Relaxed structures: Ta5Mo3

In Ta5Mo3, every Mo atom was replaced by Cr or Re. Each began in the structure of Ta5Mo3, and the atoms and the lattice relaxed within its symmetry.

Ta5Mo3 (P4/mmm), relaxed in HISS:
{"group": "P4/mmm", "cell": {"a": 3.229, "c": 12.964}, "sites": [["Mo", "1b", 0, 0, 0.5], ["Mo", "2h", 0.5, 0.5, 0.1246], ["Ta", "1a", 0, 0, 0], ["Ta", "2g", 0, 0, 0.2408], ["Ta", "2h", 0.5, 0.5, 0.3816]]}

Ta5Cr3 (P4/mmm), relaxed in PBEsol:
{"group": "P4/mmm", "cell": {"a": 3.098, "c": 12.671}, "sites": [["Cr", "1b", 0, 0, 0.5], ["Cr", "2h", 0.5, 0.5, 0.1223], ["Ta", "1a", 0, 0, 0], ["Ta", "2g", 0, 0, 0.2375], ["Ta", "2h", 0.5, 0.5, 0.3818]]}

Ta5Cr3 (P4/mmm), relaxed in HISS:
{"group": "P4/mmm", "cell": {"a": 3.103, "c": 12.875}, "sites": [["Cr", "1b", 0, 0, 0.5], ["Cr", "2h", 0.5, 0.5, 0.122], ["Ta", "1a", 0, 0, 0], ["Ta", "2g", 0, 0, 0.232], ["Ta", "2h", 0.5, 0.5, 0.3851]]}

Ta5Cr3 (P4/mmm), relaxed in HSE06:
{"group": "P4/mmm", "cell": {"a": 3.104, "c": 12.873}, "sites": [["Cr", "1b", 0, 0, 0.5], ["Cr", "2h", 0.5, 0.5, 0.1221], ["Ta", "1a", 0, 0, 0], ["Ta", "2g", 0, 0, 0.2334], ["Ta", "2h", 0.5, 0.5, 0.3844]]}

Ta5Re3 (P4/mmm), relaxed in PBEsol:
{"group": "P4/mmm", "cell": {"a": 3.181, "c": 12.923}, "sites": [["Re", "1b", 0, 0, 0.5], ["Re", "2h", 0.5, 0.5, 0.1231], ["Ta", "1a", 0, 0, 0], ["Ta", "2g", 0, 0, 0.2437], ["Ta", "2h", 0.5, 0.5, 0.3785]]}

Ta5Re3 (P4/mmm), relaxed in HISS:
{"group": "P4/mmm", "cell": {"a": 3.189, "c": 12.989}, "sites": [["Re", "1b", 0, 0, 0.5], ["Re", "2h", 0.5, 0.5, 0.1226], ["Ta", "1a", 0, 0, 0], ["Ta", "2g", 0, 0, 0.2417], ["Ta", "2h", 0.5, 0.5, 0.3798]]}

Ta5Re3 (P4/mmm), relaxed in HSE06:
{"group": "P4/mmm", "cell": {"a": 3.193, "c": 13.007}, "sites": [["Re", "1b", 0, 0, 0.5], ["Re", "2h", 0.5, 0.5, 0.1226], ["Ta", "1a", 0, 0, 0], ["Ta", "2g", 0, 0, 0.2424], ["Ta", "2h", 0.5, 0.5, 0.3794]]}

Ta5Cr3 (P4/mmm), held on the lattice of Ta5Mo3, relaxed in r2SCAN:
{"group": "P4/mmm", "cell": {"a": 3.232, "c": 12.998}, "sites": [["Cr", "1b", 0, 0, 0.5], ["Cr", "2h", 0.5, 0.5, 0.1226], ["Ta", "1a", 0, 0, 0], ["Ta", "2g", 0, 0, 0.2361], ["Ta", "2h", 0.5, 0.5, 0.3827]]}

Ta5Cr3 (P4/mmm), held on the lattice of Ta5Mo3, relaxed in PBEsol:
{"group": "P4/mmm", "cell": {"a": 3.211, "c": 12.907}, "sites": [["Cr", "1b", 0, 0, 0.5], ["Cr", "2h", 0.5, 0.5, 0.1225], ["Ta", "1a", 0, 0, 0], ["Ta", "2g", 0, 0, 0.2373], ["Ta", "2h", 0.5, 0.5, 0.3819]]}

Ta5Cr3 (P4/mmm), held on the lattice of Ta5Mo3, relaxed in HISS:
{"group": "P4/mmm", "cell": {"a": 3.229, "c": 12.961}, "sites": [["Cr", "1b", 0, 0, 0.5], ["Cr", "2h", 0.5, 0.5, 0.1228], ["Ta", "1a", 0, 0, 0], ["Ta", "2g", 0, 0, 0.2313], ["Ta", "2h", 0.5, 0.5, 0.3855]]}

Ta5Cr3 (P4/mmm), held on the lattice of Ta5Mo3, relaxed in HSE06:
{"group": "P4/mmm", "cell": {"a": 3.23, "c": 12.975}, "sites": [["Cr", "1b", 0, 0, 0.5], ["Cr", "2h", 0.5, 0.5, 0.1227], ["Ta", "1a", 0, 0, 0], ["Ta", "2g", 0, 0, 0.2326], ["Ta", "2h", 0.5, 0.5, 0.3848]]}
